Relaxed structures: HgZn2Te3

In HgZn2Te3, every Te atom was replaced by S or Se. Each began in the structure of HgZn2Te3, and the atoms and the lattice relaxed within its symmetry.

HgZn2Te3 (Imm2), relaxed in r2SCAN:
{"group": "Imm2", "cell": {"a": 4.417, "b": 13.264, "c": 6.279}, "sites": [["Hg", "2b", 0, 0.5, 0.4961], ["Te", "2a", 0, 0, 0.2777], ["Te", "4d", 0, 0.3249, 0.2373], ["Zn", "4d", 0, 0.1689, 0.5009]]}

HgZn2S3 (Imm2), relaxed in r2SCAN:
{"group": "Imm2", "cell": {"a": 3.902, "b": 11.785, "c": 5.601}, "sites": [["Hg", "2b", 0, 0.5, 0.4927], ["S", "2a", 0, 0, 0.2884], ["S", "4d", 0, 0.3218, 0.2335], ["Zn", "4d", 0, 0.1695, 0.5009]]}

HgZn2Se3 (Imm2), relaxed in r2SCAN:
{"group": "Imm2", "cell": {"a": 4.101, "b": 12.353, "c": 5.863}, "sites": [["Hg", "2b", 0, 0.5, 0.4941], ["Se", "2a", 0, 0, 0.2847], ["Se", "4d", 0, 0.3228, 0.2346], ["Zn", "4d", 0, 0.1694, 0.501]]}
